Relaxed structures: Pt4SSe7

In Pt4SSe7, one Se atom in 21 (site 1 of 7) was replaced by P, Br or I. All runs used one cell of 36 atoms, in which the atoms and the lattice relaxed.

Pt4SSe7 (P3m1), relaxed in r2SCAN+D3(BJ):
{"group": "P3m1", "cell": {"a": 3.704, "c": 20.941}, "sites": [["Pt", "1a", 0, 0, 0.2475], ["Pt", "1a", 0, 0, 0.5017], ["Pt", "1a", 0, 0, 0.7555], ["Pt", "1a", 0, 0, 0.9934], ["S", "1c", "2/3", "1/3", 0.9376], ["Se", "1b", "1/3", "2/3", 0.0549], ["Se", "1b", "1/3", "2/3", 0.31], ["Se", "1b", "1/3", "2/3", 0.5643], ["Se", "1b", "1/3", "2/3", 0.8179], ["Se", "1c", "2/3", "1/3", 0.1849], ["Se", "1c", "2/3", "1/3", 0.4392], ["Se", "1c", "2/3", "1/3", 0.693]]}

Pt4SSe7 (P3m1), relaxed in rVV10:
{"group": "P3m1", "cell": {"a": 3.8, "c": 20.555}, "sites": [["Pt", "1a", 0, 0, 0.0055], ["Pt", "1a", 0, 0, 0.2455], ["Pt", "1a", 0, 0, 0.4986], ["Pt", "1a", 0, 0, 0.7523], ["S", "1c", "2/3", "1/3", 0.0633], ["Se", "1b", "1/3", "2/3", 0.181], ["Se", "1b", "1/3", "2/3", 0.4338], ["Se", "1b", "1/3", "2/3", 0.6875], ["Se", "1b", "1/3", "2/3", 0.9419], ["Se", "1c", "2/3", "1/3", 0.3101], ["Se", "1c", "2/3", "1/3", 0.5633], ["Se", "1c", "2/3", "1/3", 0.8171]]}

Pt4SSe7 (P3m1), relaxed in HSE06+D3(BJ) (doubtful: it relaxed to a cell whose proportions differ from the given one's by over 8%):
{"group": "P3m1", "cell": {"a": 3.694, "c": 19.038}, "sites": [["Pt", "1a", 0, 0, 0.2476], ["Pt", "1a", 0, 0, 0.5011], ["Pt", "1a", 0, 0, 0.7544], ["Pt", "1a", 0, 0, 0.9947], ["S", "1c", "2/3", "1/3", 0.9348], ["Se", "1b", "1/3", "2/3", 0.0607], ["Se", "1b", "1/3", "2/3", 0.3148], ["Se", "1b", "1/3", "2/3", 0.5682], ["Se", "1b", "1/3", "2/3", 0.8214], ["Se", "1c", "2/3", "1/3", 0.1806], ["Se", "1c", "2/3", "1/3", 0.4341], ["Se", "1c", "2/3", "1/3", 0.6875]]}

P substituting for Se (site 1 of 7) in Pt4SSe7 (P3m1), 1 in 21, relaxed in r2SCAN+D3(BJ):
{"group": "P31m", "cell": {"a": 6.423, "c": 20.396}, "sites": [["P", "1a", 0, 0, 0.8137], ["Pt", "3c", 0, 0.6665, 0.5051], ["Pt", "3c", 0, 0.6665, 0.9888], ["Pt", "3c", 0, 0.6667, 0.2466], ["Pt", "3c", 0, 0.6725, 0.7593], ["S", "3c", 0, 0.3298, 0.9314], ["Se", "1a", 0, 0, 0.052], ["Se", "1a", 0, 0, 0.3107], ["Se", "1a", 0, 0, 0.569], ["Se", "2b", "1/3", "2/3", 0.0517], ["Se", "2b", "1/3", "2/3", 0.3107], ["Se", "2b", "1/3", "2/3", 0.5691], ["Se", "2b", "1/3", "2/3", 0.8218], ["Se", "3c", 0, 0.3274, 0.6943], ["Se", "3c", 0, 0.3325, 0.441], ["Se", "3c", 0, 0.3331, 0.1826]]}

P substituting for Se (site 1 of 7) in Pt4SSe7 (P3m1), 1 in 21, relaxed in rVV10:
{"group": "P31m", "cell": {"a": 6.575, "c": 20.446}, "sites": [["P", "1a", 0, 0, 0.1875], ["Pt", "3c", 0, 0.3263, 0.2425], ["Pt", "3c", 0, 0.3334, 0.7524], ["Pt", "3c", 0, 0.3334, 0.0084], ["Pt", "3c", 0, 0.3336, 0.4968], ["S", "3c", 0, 0.6695, 0.0667], ["Se", "1a", 0, 0, 0.4315], ["Se", "1a", 0, 0, 0.6872], ["Se", "1a", 0, 0, 0.9443], ["Se", "2b", "1/3", "2/3", 0.1787], ["Se", "2b", "1/3", "2/3", 0.4317], ["Se", "2b", "1/3", "2/3", 0.6872], ["Se", "2b", "1/3", "2/3", 0.9445], ["Se", "3c", 0, 0.6668, 0.8176], ["Se", "3c", 0, 0.6677, 0.562], ["Se", "3c", 0, 0.6721, 0.3087]]}

P substituting for Se (site 1 of 7) in Pt4SSe7 (P3m1), 1 in 21, relaxed in HSE06+D3(BJ):
{"group": "P31m", "cell": {"a": 6.389, "c": 18.942}, "sites": [["P", "1a", 0, 0, 0.8164], ["Pt", "3c", 0, 0.6663, 0.5028], ["Pt", "3c", 0, 0.6664, 0.9919], ["Pt", "3c", 0, 0.6666, 0.2474], ["Pt", "3c", 0, 0.6715, 0.7574], ["S", "3c", 0, 0.3289, 0.9312], ["Se", "1a", 0, 0, 0.0583], ["Se", "1a", 0, 0, 0.315], ["Se", "1a", 0, 0, 0.5704], ["Se", "2b", "1/3", "2/3", 0.058], ["Se", "2b", "1/3", "2/3", 0.315], ["Se", "2b", "1/3", "2/3", 0.5704], ["Se", "2b", "1/3", "2/3", 0.8233], ["Se", "3c", 0, 0.3279, 0.6896], ["Se", "3c", 0, 0.3323, 0.4354], ["Se", "3c", 0, 0.333, 0.1798]]}

Br substituting for Se (site 1 of 7) in Pt4SSe7 (P3m1), 1 in 21, relaxed in r2SCAN+D3(BJ):
{"group": "P31m", "cell": {"a": 6.427, "c": 20.925}, "sites": [["Br", "1a", 0, 0, 0.8211], ["Pt", "3c", 0, 0.6615, 0.7487], ["Pt", "3c", 0, 0.6657, 0.501], ["Pt", "3c", 0, 0.6665, 0.2495], ["Pt", "3c", 0, 0.6666, 0.9974], ["S", "3c", 0, 0.3349, 0.9415], ["Se", "1a", 0, 0, 0.0588], ["Se", "1a", 0, 0, 0.3121], ["Se", "1a", 0, 0, 0.5644], ["Se", "2b", "1/3", "2/3", 0.0587], ["Se", "2b", "1/3", "2/3", 0.3119], ["Se", "2b", "1/3", "2/3", 0.5631], ["Se", "2b", "1/3", "2/3", 0.8118], ["Se", "3c", 0, 0.3327, 0.687], ["Se", "3c", 0, 0.3331, 0.4386], ["Se", "3c", 0, 0.3334, 0.1871]]}

Br substituting for Se (site 1 of 7) in Pt4SSe7 (P3m1), 1 in 21, relaxed in rVV10:
{"group": "P31m", "cell": {"a": 6.588, "c": 20.672}, "sites": [["Br", "1a", 0, 0, 0.8241], ["Pt", "3c", 0, 0.6609, 0.7499], ["Pt", "3c", 0, 0.6655, 0.5002], ["Pt", "3c", 0, 0.6663, 0.2489], ["Pt", "3c", 0, 0.6664, 0.9975], ["S", "3c", 0, 0.3358, 0.9401], ["Se", "1a", 0, 0, 0.0607], ["Se", "1a", 0, 0, 0.3135], ["Se", "1a", 0, 0, 0.5658], ["Se", "2b", "1/3", "2/3", 0.0606], ["Se", "2b", "1/3", "2/3", 0.3132], ["Se", "2b", "1/3", "2/3", 0.5641], ["Se", "2b", "1/3", "2/3", 0.8149], ["Se", "3c", 0, 0.3322, 0.6863], ["Se", "3c", 0, 0.3328, 0.4359], ["Se", "3c", 0, 0.3334, 0.1846]]}

Br substituting for Se (site 1 of 7) in Pt4SSe7 (P3m1), 1 in 21, relaxed in HSE06+D3(BJ) (doubtful: it relaxed to a cell whose proportions differ from the given one's by over 8%):
{"group": "P31m", "cell": {"a": 6.407, "c": 19.165}, "sites": [["Br", "1a", 0, 0, 0.8239], ["Pt", "3c", 0, 0.6615, 0.7496], ["Pt", "3c", 0, 0.6655, 0.499], ["Pt", "3c", 0, 0.6663, 0.2493], ["Pt", "3c", 0, 0.6665, 0.9988], ["S", "3c", 0, 0.3355, 0.9393], ["Se", "1a", 0, 0, 0.0643], ["Se", "1a", 0, 0, 0.316], ["Se", "1a", 0, 0, 0.567], ["Se", "2b", "1/3", "2/3", 0.0642], ["Se", "2b", "1/3", "2/3", 0.3157], ["Se", "2b", "1/3", "2/3", 0.5652], ["Se", "2b", "1/3", "2/3", 0.8169], ["Se", "3c", 0, 0.3328, 0.4326], ["Se", "3c", 0, 0.3329, 0.6836], ["Se", "3c", 0, 0.3332, 0.1827]]}

I substituting for Se (site 1 of 7) in Pt4SSe7 (P3m1), 1 in 21, relaxed in r2SCAN+D3(BJ) (doubtful):
{"group": "P31m", "cell": {"a": 6.437, "c": 21.11}, "sites": [["I", "1a", 0, 0, 0.8232], ["Pt", "3c", 0, 0.6611, 0.7445], ["Pt", "3c", 0, 0.666, 0.4989], ["Pt", "3c", 0, 0.6665, 0.251], ["Pt", "3c", 0, 0.6669, 0.0017], ["S", "3c", 0, 0.3356, 0.9464], ["Se", "1a", 0, 0, 0.0627], ["Se", "1a", 0, 0, 0.3128], ["Se", "1a", 0, 0, 0.5615], ["Se", "2b", "1/3", "2/3", 0.0623], ["Se", "2b", "1/3", "2/3", 0.3126], ["Se", "2b", "1/3", "2/3", 0.5604], ["Se", "2b", "1/3", "2/3", 0.8071], ["Se", "3c", 0, 0.3311, 0.6828], ["Se", "3c", 0, 0.3329, 0.4372], ["Se", "3c", 0, 0.3333, 0.1892]]}

I substituting for Se (site 1 of 7) in Pt4SSe7 (P3m1), 1 in 21, relaxed in rVV10:
{"group": "P31m", "cell": {"a": 6.602, "c": 20.783}, "sites": [["I", "1a", 0, 0, 0.1736], ["Pt", "3c", 0, 0.3331, 0.9992], ["Pt", "3c", 0, 0.3336, 0.7503], ["Pt", "3c", 0, 0.3342, 0.5011], ["Pt", "3c", 0, 0.3398, 0.2532], ["S", "3c", 0, 0.6634, 0.0562], ["Se", "1a", 0, 0, 0.4363], ["Se", "1a", 0, 0, 0.6863], ["Se", "1a", 0, 0, 0.9362], ["Se", "2b", "1/3", "2/3", 0.1886], ["Se", "2b", "1/3", "2/3", 0.4377], ["Se", "2b", "1/3", "2/3", 0.6866], ["Se", "2b", "1/3", "2/3", 0.9367], ["Se", "3c", 0, 0.6667, 0.8141], ["Se", "3c", 0, 0.6672, 0.5649], ["Se", "3c", 0, 0.669, 0.3171]]}

I substituting for Se (site 1 of 7) in Pt4SSe7 (P3m1), 1 in 21, relaxed in HSE06+D3(BJ) (doubtful: it relaxed to a cell whose proportions differ from the given one's by over 8%):
{"group": "P31m", "cell": {"a": 6.422, "c": 19.215}, "sites": [["I", "1a", 0, 0, 0.8271], ["Pt", "3c", 0, 0.6604, 0.7473], ["Pt", "3c", 0, 0.6659, 0.4986], ["Pt", "3c", 0, 0.6664, 0.2496], ["Pt", "3c", 0, 0.6672, 0.0007], ["S", "3c", 0, 0.3369, 0.9416], ["Se", "1a", 0, 0, 0.0664], ["Se", "1a", 0, 0, 0.316], ["Se", "1a", 0, 0, 0.5656], ["Se", "2b", "1/3", "2/3", 0.0658], ["Se", "2b", "1/3", "2/3", 0.3158], ["Se", "2b", "1/3", "2/3", 0.5645], ["Se", "2b", "1/3", "2/3", 0.8146], ["Se", "3c", 0, 0.3314, 0.6807], ["Se", "3c", 0, 0.3329, 0.4324], ["Se", "3c", 0, 0.3333, 0.1835]]}
